Relaxed structures from a DFT study of As on O's site in Cu2O (Pn-3m)

They can include metastable forms and reference structures, such as a clean host or a free molecule. Learned potentials proposed many of the starting structures, and made any amorphous part.

A periodic cell (AsCu36O17, charge -1), relaxed in r2SCAN:
54
Lattice="0 -4.2466 -8.4931 -8.4931 0 4.2466 -4.2466 8.4931 0" pbc="T T T"
O -3.2 1.205 -7.543
Cu -4.217 -2.027 -6.475
Cu -2.328 0.132 -6.339
Cu -4.207 2.213 -6.345
Cu -6.335 4.293 -6.197
O -5.382 -0.97 -5.55
O -5.304 3.157 -5.186
O -9.328 3.258 -5.217
O -1.437 -0.777 -5.018
Cu -6.474 -2.173 -4.582
Cu -8.516 -0.111 -4.365
Cu -4.397 0.015 -4.346
Cu -6.372 2.012 -4.249
Cu -10.487 2.229 -4.232
Cu -4.174 4.279 -4.244
Cu -2.151 1.936 -4.109
Cu -8.375 4.326 -4.055
Cu -2.389 -1.974 -3.998
O -7.405 0.856 -3.273
O -3.361 0.952 -3.14
As -7.426 -3.185 -2.804
O -7.599 5.49 -2.847
Cu -5.218 -2.504 -2.402
Cu -4.157 6.402 -2.218
Cu -6.268 -0.012 -2.083
Cu -2.145 0.042 -2.099
Cu -8.35 1.861 -2.079
Cu -4.314 2.137 -2.139
Cu -6.44 4.358 -2.026
Cu -8.934 -1.965 -1.77
Cu -10.456 3.722 -1.837
O -5.225 7.461 -1.183
O -5.076 -0.976 -1.057
O -5.296 3.27 -1.106
O -9.269 2.742 -0.77
Cu -4.227 4.349 -0.083
Cu -6.265 6.469 -0.064
Cu -4.067 0.056 0.047
Cu -6.264 2.116 -0.047
Cu -2.08 2.135 -0.027
Cu -10.439 6.558 0.047
Cu -8.462 0.008 0.056
Cu -8.392 4.117 0.064
O -7.463 5.465 0.889
O -7.255 1.011 1.036
O -11.551 5.402 0.969
O -3.045 1.117 1.154
Cu -6.411 4.38 1.926
Cu -10.571 4.252 1.995
Cu -8.405 2.052 2.074
Cu -8.392 6.47 2.099
Cu -6.153 0.03 2.154
O -9.582 3.122 3.033
Cu -8.185 0.094 3.839

A periodic cell (AsCu36O17, charge +1), relaxed in r2SCAN:
54
Lattice="0 -4.2466 -8.4931 -8.4931 0 4.2466 -4.2466 8.4931 0" pbc="T T T"
O -3.152 1.18 -7.462
Cu -4.214 -2.05 -6.501
Cu -2.281 0.077 -6.289
Cu -4.161 2.236 -6.343
Cu -6.318 4.311 -6.325
O -5.334 -0.946 -5.563
O -9.426 3.184 -5.332
O -5.275 3.233 -5.276
O -1.364 -0.896 -5.04
Cu -6.419 -2.191 -4.682
Cu -8.496 -0.049 -4.409
Cu -4.383 -0.014 -4.312
Cu -6.367 2.109 -4.34
Cu -8.376 4.238 -4.267
Cu -10.533 2.22 -4.234
Cu -4.281 4.309 -4.175
Cu -2.172 1.85 -4.07
Cu -2.337 -2.016 -3.977
O -7.399 0.964 -3.363
O -3.376 0.881 -3.07
O -7.622 5.332 -3.014
As -7.14 -3.12 -2.767
Cu -6.424 -0.034 -2.149
Cu -8.37 1.856 -2.1
Cu -4.298 2.123 -2.106
Cu -6.42 4.334 -2.07
Cu -9.046 6.175 -2.143
Cu -4.31 6.446 -2.053
Cu -2.154 0.011 -2.006
Cu -10.377 3.691 -1.813
Cu -8.69 -1.965 -1.747
O -5.252 3.312 -1.107
O -5.393 -0.999 -0.962
O -5.178 7.634 -0.946
O -9.283 2.652 -0.729
Cu -6.262 2.161 -0.091
Cu -4.164 -0.01 -0.012
Cu -2.075 2.127 -0.046
Cu -8.41 4.086 0.013
Cu -4.205 4.381 -0.046
Cu -6.292 6.525 -0.02
Cu -8.489 0.002 0.075
Cu -10.716 6.527 0.18
O -7.466 5.421 0.833
O -7.269 1.061 0.98
O -3.104 1.083 1.053
O -11.742 5.361 1.166
Cu -6.379 4.379 1.889
Cu -8.382 2.127 2.016
Cu -8.455 6.397 2.018
Cu -6.194 0.024 2.06
Cu -10.649 4.228 2.09
O -9.549 3.123 3.047
Cu -8.042 0.288 3.817

A periodic cell (AsCu36O17, atomic moments summing to 0.9 μB), relaxed in r2SCAN:
54
Lattice="0 -4.2466 -8.4931 -8.4931 0 4.2466 -4.2466 8.4931 0" pbc="T T T"
O -3.173 1.217 -7.497
Cu -4.214 -2.048 -6.492
Cu -2.308 0.115 -6.314
Cu -4.188 2.231 -6.33
Cu -6.339 4.308 -6.233
O -5.347 -0.96 -5.548
O -9.371 3.244 -5.276
O -5.285 3.206 -5.204
O -1.426 -0.799 -4.991
Cu -6.446 -2.161 -4.602
Cu -8.524 -0.072 -4.391
Cu -4.38 0.003 -4.32
Cu -6.369 2.062 -4.275
Cu -10.508 2.224 -4.255
Cu -4.214 4.304 -4.173
Cu -2.16 1.889 -4.085
Cu -8.376 4.289 -4.133
Cu -2.366 -1.996 -3.973
O -7.404 0.897 -3.315
O -3.339 0.89 -3.089
O -7.591 5.402 -2.902
As -7.386 -3.131 -2.773
Cu -9.373 5.949 -2.345
Cu -6.333 -0.085 -2.165
Cu -8.37 1.853 -2.096
Cu -4.269 2.116 -2.118
Cu -4.215 6.443 -2.101
Cu -2.118 0.013 -2.028
Cu -6.393 4.346 -2.041
Cu -10.478 3.716 -1.836
Cu -8.896 -1.957 -1.747
O -5.188 -1.03 -1.075
O -5.231 3.288 -1.11
O -5.187 7.548 -0.998
O -9.31 2.71 -0.786
Cu -6.236 2.154 -0.073
Cu -4.202 4.38 -0.06
Cu -4.115 -0.005 -0.004
Cu -2.089 2.126 -0.038
Cu -8.414 4.093 0.017
Cu -6.284 6.483 -0.012
Cu -8.458 0.012 0.06
Cu -10.544 6.552 0.078
O -7.483 5.421 0.869
O -7.25 1.057 0.993
O -3.084 1.076 1.097
O -11.629 5.428 1.066
Cu -6.406 4.357 1.912
Cu -8.379 2.124 2.025
Cu -10.606 4.267 2.043
Cu -6.149 0.04 2.078
Cu -8.432 6.435 2.063
O -9.579 3.122 3.035
Cu -8.051 0.224 3.747

A periodic cell (AsCu36O17, charge +1), relaxed in r2SCAN:
54
Lattice="0 -4.2466 -8.4931 -8.4931 0 4.2466 -4.2466 8.4931 0" pbc="T T T"
Cu -4.159 3.645 -8.329
O -3.187 0.948 -7.527
Cu -3.916 -2.167 -6.565
Cu -6.135 -0.065 -6.452
Cu -4.22 1.99 -6.392
Cu -6.303 4.05 -6.442
Cu -2.094 0.145 -6.28
O -4.809 -0.944 -5.538
O -5.298 3.033 -5.297
O -9.49 3.071 -5.346
O -1.17 -0.701 -4.932
Cu -5.867 -2.032 -4.453
Cu -4.024 0.129 -4.27
Cu -10.631 2.026 -4.339
Cu -8.552 4.237 -4.282
Cu -4.312 4.23 -4.309
Cu -6.379 2.083 -4.166
Cu -2.158 -1.986 -4.08
Cu -8.6 0.217 -4.12
As -7.746 -2.769 -3.529
O -7.532 5.337 -3.237
O -3.08 1.215 -3.119
O -7.485 1.183 -3.017
Cu -10.887 3.968 -2.528
Cu -4.371 -2.085 -2.213
Cu -4.399 6.295 -2.15
Cu -2.154 0.012 -2.095
Cu -4.265 2.193 -2.136
Cu -8.593 2.296 -2.065
Cu -6.502 4.294 -2.132
Cu -6.454 0.049 -2.01
Cu -8.58 -1.737 -1.783
O -9.726 3.427 -1.156
O -5.423 3.188 -1.144
O -5.457 7.323 -1.065
O -5.348 -1.056 -1.049
Cu -4.153 -0.046 -0.091
Cu -1.895 2.103 -0.064
Cu -4.277 4.161 -0.091
Cu -10.755 6.407 -0.071
Cu -10.626 2.304 -0.015
Cu -8.567 4.266 -0.02
Cu -6.474 6.226 -0.004
Cu -6.336 2.171 0.07
Cu -8.425 0.234 0.274
O -2.942 0.923 0.903
O -11.784 5.331 0.993
O -7.413 5.114 1.118
O -7.273 1.205 1.304
Cu -6.193 -0.003 2.133
Cu -10.68 4.331 2.076
Cu -8.41 6.252 2.142
Cu -8.321 2.25 2.42
O -9.548 3.408 3.185

A periodic cell (AsCu36O17, charge +1), relaxed in r2SCAN:
54
Lattice="0 -4.2466 -8.4931 -8.4931 0 4.2466 -4.2466 8.4931 0" pbc="T T T"
O -3.088 1.048 -7.334
Cu -6.062 4.339 -6.387
Cu -4.157 -2.204 -6.281
Cu -2.117 -0.067 -6.257
Cu -6.213 -0.04 -6.225
Cu -4.153 2.068 -6.24
O -9.634 3.205 -5.332
O -5.348 -1.312 -5.216
O -1.079 -1.136 -5.192
O -5.196 3.207 -5.233
Cu -4.329 -0.06 -4.307
Cu -2.215 -2.21 -4.207
Cu -8.465 0.077 -4.202
Cu -10.583 2.141 -4.174
Cu -6.33 2.205 -4.212
Cu -8.65 4.227 -4.168
Cu -4.08 4.26 -4.206
Cu -6.544 -1.738 -3.822
O -3.358 1.213 -3.375
O -7.434 1.192 -3.155
As -12.011 4.905 -3.188
O -7.537 5.233 -3.127
Cu -2.378 0.007 -2.412
Cu -4.342 6.274 -2.341
Cu -8.221 -1.619 -2.162
Cu -4.271 2.228 -2.155
Cu -4.291 -2.068 -2.137
Cu -6.336 0.171 -2.075
Cu -6.366 4.264 -2.071
Cu -8.349 2.22 -1.955
Cu -10.399 4.022 -1.983
O -5.712 7.182 -1.531
O -5.214 -0.884 -1.056
O -5.237 3.27 -0.999
Cu -0.286 -0.101 -0.718
O -9.249 3.245 -0.739
Cu -6.417 6.34 -0.073
Cu -8.558 0.058 0.031
Cu -4.119 0.095 0.042
Cu -2.095 2.189 0
Cu -10.487 6.5 -0.021
Cu -10.518 2.196 0.074
Cu -6.29 2.202 0.067
Cu -4.144 4.28 0.067
Cu -8.215 4.347 0.291
O -7.432 1.133 1.031
O -11.499 5.391 1.02
O -3.021 1.084 1.128
O -7.174 5.457 1.332
Cu -6.464 0.024 2.125
Cu -8.512 2.138 2.138
Cu -10.498 4.337 2.129
Cu -8.412 6.45 2.242
O -9.512 3.248 3.212

A periodic cell (AsCu36O17, atomic moments summing to 0.9 μB), relaxed in r2SCAN:
54
Lattice="0 -4.2466 -8.4931 -8.4931 0 4.2466 -4.2466 8.4931 0" pbc="T T T"
O -3.258 0.923 -7.471
O -3.016 -3.004 -7.256
Cu -2.143 -0.092 -6.395
Cu -4.356 1.977 -6.401
Cu -4.292 -2.041 -6.328
Cu -6.293 4.273 -6.279
O -5.513 -1.056 -5.377
O -0.982 -1.113 -5.391
O -9.548 3.132 -5.259
O -5.336 3.067 -5.271
Cu -6.983 -2.043 -4.571
Cu -8.629 -0.031 -4.414
Cu -2.087 -2.107 -4.303
Cu -4.394 -0.09 -4.255
Cu -10.67 2.017 -4.279
Cu -4.289 4.243 -4.291
Cu -6.43 2.004 -4.249
Cu -8.604 4.309 -4.159
Cu -2.083 1.854 -4.121
Cu -12.336 4.279 -3.842
O -7.49 0.881 -3.256
O -7.438 5.404 -3.206
O -3.252 0.846 -3.125
Cu -8.599 -1.975 -2.642
As -10.767 5.492 -2.536
Cu -4.305 2.035 -2.179
Cu -6.419 4.261 -2.206
Cu -6.299 0.02 -2.088
Cu -10.786 3.3 -2.102
Cu -4.214 6.552 -2.088
Cu -4.078 -1.958 -2.025
Cu -2.047 -0.002 -1.983
Cu -8.416 1.911 -2.044
O -5.389 3.142 -1.181
O -5.11 -0.844 -0.918
O -5.057 7.671 -0.867
O -9.389 2.878 -0.827
Cu -4.343 4.194 -0.097
Cu -8.451 -0.044 -0.02
Cu -6.383 2.083 -0.032
Cu -2.123 2.227 -0.04
Cu -8.43 4.204 0.007
Cu -10.595 6.555 -0.031
Cu -6.252 6.554 -0.006
Cu -4.075 0.202 0.157
O -11.813 5.505 0.913
O -7.422 5.456 0.914
O -7.416 1.042 1.097
Cu -8.59 2.155 1.996
Cu -6.447 4.318 2.002
Cu -10.787 4.396 1.952
Cu -8.478 6.42 2.081
Cu -6.339 0.003 2.181
O -9.748 3.253 2.937

A periodic cell (AsCu36O17, atomic moments summing to 0.9 μB), relaxed in r2SCAN:
54
Lattice="0 -4.2466 -8.4931 -8.4931 0 4.2466 -4.2466 8.4931 0" pbc="T T T"
O -3.188 1.119 -7.476
Cu -0.827 -2.196 -6.495
Cu -4.226 2.207 -6.391
Cu -4.325 -1.987 -6.263
Cu -2.247 0.108 -6.259
Cu -6.433 4.206 -6.331
O -9.497 3.001 -5.527
O -5.376 3.116 -5.262
O -5.467 -1.016 -5.204
O -1.266 -0.914 -5.101
Cu -6.379 -2.627 -4.605
Cu -10.555 2.01 -4.385
Cu -8.601 4.133 -4.359
Cu -4.311 4.303 -4.292
Cu -8.516 -0.101 -4.243
Cu -4.286 -0.014 -4.181
Cu -6.4 1.996 -4.213
Cu -2.288 -2.068 -4.12
Cu -8.378 -3.937 -3.872
O -3.124 1.01 -3.151
O -7.588 5.207 -3.229
O -7.434 0.919 -3.128
Cu -10.553 3.818 -2.624
As -7.134 -2.545 -2.445
Cu -6.42 4.219 -2.218
Cu -6.206 0.009 -2.061
Cu -8.475 2.051 -2.102
Cu -4.19 2.123 -2.145
Cu -8.36 6.419 -2.063
Cu -4.137 6.526 -2.104
Cu -1.97 0.082 -2.032
O -5.266 3.248 -1.168
O -9.555 3.156 -1.095
O -5.041 -0.937 -0.931
O -5.017 7.678 -0.942
Cu -6.297 2.181 -0.074
Cu -2.19 2.218 -0.079
Cu -8.41 4.236 -0.135
Cu -4.226 4.325 -0.098
Cu -6.138 6.513 -0.053
Cu -10.596 2.097 -0.003
Cu -10.466 6.425 0.021
Cu -8.547 0.087 0.089
Cu -4.036 0.159 0.109
O -7.238 5.309 0.82
O -7.324 1.116 1.026
O -11.714 5.412 0.977
O -3.12 1.283 1.232
Cu -8.344 6.308 1.894
Cu -6.287 -0.055 2
Cu -10.644 4.298 1.983
Cu -8.43 2.165 2.074
Cu -6.345 4.267 2.054
O -9.593 3.219 3.048

A periodic cell (AsCu36O17, charge -1), relaxed in r2SCAN:
54
Lattice="0 -4.2466 -8.4931 -8.4931 0 4.2466 -4.2466 8.4931 0" pbc="T T T"
Cu -4.192 3.69 -8.27
O -3.23 1.039 -7.497
Cu -4.012 -2.069 -6.396
Cu -2.136 0.11 -6.327
Cu -4.272 2.029 -6.333
Cu -6.198 4.155 -6.293
O -5.019 -0.888 -5.43
O -9.51 3.16 -5.325
O -5.298 3.015 -5.151
O -1.126 -0.828 -5.111
Cu -8.744 0.055 -4.252
Cu -4.054 0.152 -4.271
Cu -10.657 2.114 -4.312
Cu -8.458 4.245 -4.264
Cu -4.296 4.305 -4.279
Cu -5.719 -2.141 -4.156
Cu -2.13 -1.994 -4.116
Cu -6.475 2.028 -4.145
As -7.894 -2.609 -3.793
O -3.036 1.216 -3.163
O -7.436 5.33 -3.171
O -7.614 1.017 -3.118
Cu -10.854 4.625 -2.406
Cu -8.678 2.226 -2.212
Cu -4.217 -2.058 -2.093
Cu -2.134 0.046 -2.055
Cu -6.41 0.065 -2.085
Cu -4.213 2.162 -2.122
Cu -6.458 4.206 -2.105
Cu -4.398 6.42 -2.101
Cu -8.456 -2.124 -1.665
O -9.796 3.409 -1.341
O -5.207 -0.891 -1.056
O -5.378 3.131 -1.087
O -5.553 7.296 -0.982
Cu -2.213 2.193 -0.078
Cu -10.635 2.315 -0.109
Cu -8.702 4.248 -0.124
Cu -10.634 6.561 -0.093
Cu -4.301 4.187 -0.023
Cu -6.581 6.181 0.027
Cu -4.141 0.071 0.081
Cu -6.399 2.131 0.056
Cu -8.51 0.204 0.151
O -11.822 5.575 0.913
O -2.975 1.012 1.134
O -7.593 5.08 1.095
O -7.423 1.196 1.24
Cu -10.821 4.441 1.936
Cu -8.658 2.266 2.125
Cu -6.299 4.205 2.064
Cu -8.528 6.265 2.137
Cu -6.311 0.066 2.183
O -9.844 3.38 3.031

A periodic cell (AsCu36O17, charge -1), relaxed in r2SCAN:
54
Lattice="0 -4.2466 -8.4931 -8.4931 0 4.2466 -4.2466 8.4931 0" pbc="T T T"
Cu -4.037 3.867 -8.299
O -3.212 1.057 -7.52
Cu -4.047 -2.051 -6.41
Cu -2.142 0.058 -6.381
Cu -4.263 2.034 -6.359
Cu -6.152 4.192 -6.236
O -5.1 -0.898 -5.46
O -1.12 -0.919 -5.203
O -9.386 3.166 -5.234
O -5.292 2.969 -5.143
Cu -4.094 0.108 -4.302
Cu -10.579 2.124 -4.273
Cu -8.644 0.005 -4.213
Cu -4.293 4.19 -4.181
Cu -2.094 -2.017 -4.109
Cu -6.438 1.985 -4.095
Cu -8.329 4.199 -4.122
Cu -5.448 -2.184 -4.038
As -7.662 -2.491 -3.707
O -3.058 1.078 -3.123
O -7.279 5.294 -3.054
O -7.542 0.97 -3.036
Cu -10.678 4.632 -2.358
Cu -4.211 2.029 -2.052
Cu -8.627 2.146 -2.115
Cu -6.316 0.018 -2.014
Cu -2.08 -0.034 -2.017
Cu -6.343 4.115 -2.018
Cu -8.343 6.355 -1.954
Cu -4.322 6.389 -2.036
Cu -8.47 -2.353 -1.605
O -9.809 3.283 -1.27
O -5.149 -0.972 -0.959
O -5.343 2.996 -0.97
O -5.408 7.324 -0.892
Cu -8.727 4.198 -0.101
Cu -10.61 6.452 -0.057
Cu -10.656 2.201 -0.04
Cu -2.177 2.188 -0.033
Cu -4.272 4.146 0.003
Cu -8.528 0.075 0.133
Cu -6.408 1.996 0.141
Cu -6.488 6.209 0.065
Cu -4.087 0.025 0.157
O -7.606 5.117 1.039
O -11.811 5.479 0.965
O -2.945 1.03 1.189
O -7.452 1.022 1.281
Cu -10.78 4.365 1.986
Cu -6.382 4.206 2.057
Cu -8.611 2.154 2.185
Cu -8.489 6.267 2.159
Cu -6.295 -0.031 2.269
O -9.758 3.329 3.072

A periodic cell (AsCu36O17, charge -1), relaxed in r2SCAN:
54
Lattice="0 -4.2466 -8.4931 -8.4931 0 4.2466 -4.2466 8.4931 0" pbc="T T T"
O -3.299 0.941 -7.531
O -3.013 -3.007 -7.208
Cu -2.216 -0.03 -6.391
Cu -4.36 2.011 -6.433
Cu -4.296 -2.015 -6.331
Cu -6.25 4.294 -6.241
O -5.489 -0.972 -5.411
O -1.079 -1.018 -5.342
O -9.516 3.098 -5.277
O -5.323 3.054 -5.238
Cu -6.87 -2.123 -4.65
Cu -8.611 -0.145 -4.373
Cu -4.361 -0.043 -4.277
Cu -10.672 2.006 -4.323
Cu -6.443 1.985 -4.251
Cu -4.283 4.253 -4.271
Cu -2.124 -2.055 -4.247
Cu -8.533 4.228 -4.164
Cu -2.073 1.886 -4.126
Cu -12.35 4.301 -3.858
O -7.491 0.838 -3.262
O -7.464 5.41 -3.191
O -3.235 0.877 -3.122
As -10.829 5.503 -2.575
Cu -8.645 -2.057 -2.45
Cu -4.311 2.042 -2.185
Cu -10.757 3.289 -2.157
Cu -6.443 4.251 -2.222
Cu -6.313 0.006 -2.069
Cu -8.412 1.896 -2.071
Cu -4.205 6.55 -2.086
Cu -4.119 -1.954 -2.01
Cu -2.038 0.005 -1.998
O -5.422 3.125 -1.2
O -5.101 -0.807 -0.9
O -9.374 2.875 -0.857
O -5.056 7.676 -0.885
Cu -4.365 4.193 -0.147
Cu -8.453 -0.032 0.005
Cu -6.399 2.073 -0.038
Cu -2.112 2.21 0.008
Cu -8.444 4.214 -0.023
Cu -10.549 6.551 -0.006
Cu -6.245 6.558 -0.036
Cu -4.049 0.205 0.183
O -11.787 5.506 0.936
O -7.426 5.463 0.862
O -7.399 1.036 1.111
Cu -8.588 2.128 2.006
Cu -10.779 4.376 1.972
Cu -6.448 4.36 1.966
Cu -8.491 6.398 2.035
Cu -6.323 0.017 2.223
O -9.756 3.207 2.952

A periodic cell (AsCu80O39, charge -1), relaxed in r2SCAN:
120
Lattice="4.2466 8.4931 8.4931 8.4931 -4.2466 8.4931 4.2466 8.4931 -8.4931" pbc="T T T"
Cu 4.257 8.478 -4.223
Cu 6.465 10.705 -4.187
Cu 6.378 6.137 -4.104
O 5.355 9.576 -3.219
O 5.168 5.192 -3.119
Cu 6.343 8.45 -2.164
Cu 8.491 10.643 -2.18
Cu 6.27 4.142 -2.081
Cu 8.487 6.241 -2.14
Cu 4.143 6.312 -2.09
Cu 6.412 12.714 -2.129
O 3.119 3.277 -1.229
O 7.358 7.303 -1.147
O 7.484 11.684 -1.048
Cu 1.964 2.054 -0.369
Cu 4.146 4.261 -0.076
Cu 10.572 6.326 -0.065
Cu 8.403 8.395 -0.117
Cu 10.546 10.594 -0.09
Cu 8.467 4.174 -0.018
Cu 6.28 6.296 -0.045
Cu 6.375 10.616 -0.049
Cu 8.542 12.761 0.002
Cu 6.244 2.168 0.098
O 9.433 9.525 0.889
O 9.564 5.228 1.019
O 5.206 5.272 1.032
O 5.285 9.559 0.986
O 9.603 13.839 1.043
O 5.153 1.273 1.263
As 1.017 1.046 1.417
Cu 3.279 1.689 1.764
Cu 8.475 6.317 2.025
Cu 6.344 8.492 2.041
Cu 8.431 10.607 1.985
Cu 8.473 2.132 2.06
Cu 6.348 4.291 2.073
Cu 4.185 6.337 2.12
Cu 10.406 8.587 2.121
Cu 10.607 12.698 2.08
Cu 2.14 4.238 2.203
Cu 10.605 4.234 2.177
Cu 8.546 14.855 2.183
Cu 2.23 -0.523 2.413
Cu 12.309 6.568 2.452
O 7.41 3.205 3.098
O 7.45 7.442 3.064
O 7.398 11.641 3.091
O 11.667 3.15 3.233
O 3.299 3.169 3.161
O 11.621 11.622 3.171
O 3.439 -1.479 3.466
O 11.284 7.725 3.468
Cu 8.361 -0.041 4.117
Cu 6.413 6.39 4.146
Cu 6.353 10.565 4.148
Cu 6.384 2.144 4.188
Cu 10.548 2.088 4.208
Cu 4.353 4.23 4.183
Cu 8.476 4.189 4.212
Cu 4.268 8.484 4.201
Cu 8.434 8.481 4.227
Cu 12.736 12.624 4.241
Cu 8.415 12.68 4.209
Cu 4.34 -0.147 4.335
Cu 10.539 10.608 4.263
Cu 10.417 6.397 4.379
Cu 12.625 8.6 4.361
O 9.398 1.036 5.176
O 5.392 5.329 5.234
O 5.315 1.1 5.254
O 5.348 9.513 5.258
O 9.49 9.519 5.324
O 13.834 9.558 5.349
O 13.82 13.707 5.275
O 9.49 5.176 5.375
Cu 10.505 0.029 6.225
Cu 8.486 -2.17 6.311
Cu 6.343 -0.004 6.309
Cu 8.396 2.084 6.299
Cu 6.401 4.258 6.322
Cu 4.287 6.323 6.297
Cu 12.789 6.374 6.341
Cu 8.426 10.638 6.303
Cu 14.869 12.646 6.325
Cu 10.579 4.142 6.42
Cu 8.517 6.34 6.422
Cu 6.455 8.505 6.366
Cu 10.569 8.494 6.405
Cu 12.716 10.573 6.401
O 7.375 -1.105 7.349
O 7.398 3.16 7.398
O 11.716 7.44 7.383
O 15.94 11.584 7.351
O 11.607 3.098 7.516
O 7.557 7.495 7.471
O 11.611 11.595 7.46
Cu 4.44 8.548 8.082
Cu 8.492 4.191 8.438
Cu 10.661 6.344 8.413
Cu 8.42 -0.089 8.483
Cu 12.702 4.209 8.484
Cu 6.459 6.436 8.521
Cu 12.768 8.482 8.454
Cu 14.897 10.576 8.456
Cu 10.529 2.022 8.554
Cu 8.58 8.582 8.578
O 9.617 5.235 9.43
O 13.796 9.565 9.516
O 9.471 0.939 9.598
Cu 12.68 6.357 10.516
Cu 8.427 2.05 10.613
Cu 10.635 4.202 10.552
Cu 8.612 6.172 10.633
Cu 14.848 8.492 10.556
Cu 10.486 8.586 10.635
O 11.561 7.387 11.544
O 11.66 3.185 11.679
Cu 10.607 2.12 12.741
Cu 10.609 6.294 12.686

A periodic cell (AsCu80O39, charge +1), relaxed in r2SCAN:
120
Lattice="4.2466 8.4931 8.4931 8.4931 -4.2466 8.4931 4.2466 8.4931 -8.4931" pbc="T T T"
Cu 6.442 6.111 -4.072
Cu 6.299 10.737 -4.048
O 5.207 5.204 -3.08
O 5.267 9.558 -3.072
Cu 8.569 6.253 -2.137
Cu 4.201 6.353 -2.069
Cu 6.346 8.438 -2.102
Cu 8.448 10.698 -2.143
Cu 6.414 12.792 -2.087
Cu 6.335 4.186 -2.039
O 3.173 3.308 -1.13
O 7.448 7.325 -1.144
O 7.471 11.755 -1.005
Cu 1.942 2.035 -0.526
Cu 10.652 6.399 -0.058
Cu 8.457 8.438 -0.097
Cu 4.234 4.319 -0.04
Cu 8.576 4.263 0.035
Cu 6.377 6.349 -0.018
Cu 6.376 10.684 0.004
Cu 8.561 12.804 0.043
Cu 6.313 2.193 0.097
O 9.483 9.563 0.92
O 5.31 9.61 1.042
O 5.176 1.169 1.112
O 5.284 5.34 1.061
O 9.659 5.34 1.07
O 9.652 13.851 1.091
As 1.299 1.147 1.461
Cu 3.627 1.872 1.967
Cu 8.466 10.639 2.006
Cu 8.444 2.156 2.08
Cu 6.35 4.289 2.103
Cu 4.217 6.375 2.128
Cu 8.511 6.373 2.071
Cu 6.362 8.514 2.076
Cu 10.463 8.612 2.133
Cu 10.673 12.711 2.112
Cu 10.693 4.293 2.172
Cu 8.613 14.889 2.207
Cu 2.35 -0.54 2.382
Cu 12.511 6.555 2.525
O 7.376 3.194 3.145
O 7.42 7.427 3.114
O 7.446 11.719 3.078
O 3.101 3.171 3.244
O 11.717 3.184 3.22
O 11.699 11.633 3.191
O 11.371 7.702 3.426
O 3.496 -1.518 3.471
Cu 6.384 10.637 4.108
Cu 8.4 0.003 4.159
Cu 10.592 2.133 4.22
Cu 6.321 2.153 4.215
Cu 8.447 4.205 4.234
Cu 4.187 4.273 4.218
Cu 6.348 6.4 4.194
Cu 8.429 8.51 4.211
Cu 8.449 12.716 4.239
Cu 4.332 -0.15 4.348
Cu 12.729 4.264 4.314
Cu 10.586 10.626 4.255
Cu 12.798 12.632 4.285
Cu 10.444 6.431 4.354
Cu 12.642 8.615 4.382
O 9.472 1.063 5.208
O 5.264 5.359 5.249
O 5.345 9.583 5.188
O 5.232 1.14 5.274
O 9.496 5.216 5.338
O 9.47 9.584 5.286
O 13.912 13.683 5.321
O 13.819 9.603 5.38
Cu 8.493 -2.088 6.23
Cu 6.327 0.058 6.29
Cu 10.575 0.068 6.287
Cu 8.416 2.113 6.284
Cu 6.324 4.289 6.301
Cu 6.428 8.521 6.254
Cu 8.466 10.709 6.324
Cu 10.607 4.201 6.384
Cu 4.257 6.396 6.381
Cu 8.473 6.354 6.357
Cu 12.71 6.416 6.439
Cu 10.531 8.558 6.382
Cu 12.743 10.647 6.442
Cu 14.977 12.69 6.435
O 7.4 -1.043 7.299
O 7.375 3.198 7.34
O 7.464 7.485 7.389
O 11.666 7.557 7.426
O 11.667 3.192 7.487
O 11.696 11.69 7.532
O 16.077 11.723 7.548
Cu 4.553 8.797 8.069
Cu 8.436 0.02 8.388
Cu 6.322 2.141 8.402
Cu 8.49 4.209 8.38
Cu 10.637 6.417 8.423
Cu 8.574 8.543 8.416
Cu 10.597 2.108 8.522
Cu 12.741 4.282 8.502
Cu 6.456 6.432 8.519
Cu 12.737 8.597 8.485
Cu 14.952 10.703 8.563
O 9.634 5.225 9.383
O 9.51 0.999 9.517
O 13.813 9.645 9.534
Cu 10.649 4.202 10.524
Cu 8.469 2.074 10.585
Cu 8.66 6.116 10.642
Cu 12.701 6.413 10.565
Cu 10.527 8.576 10.597
Cu 14.869 8.562 10.563
Cu 10.513 -0.044 10.662
O 11.58 7.439 11.596
O 11.648 3.184 11.678
Cu 12.746 4.261 12.674
Cu 10.653 6.303 12.718
Cu 10.614 2.143 12.774
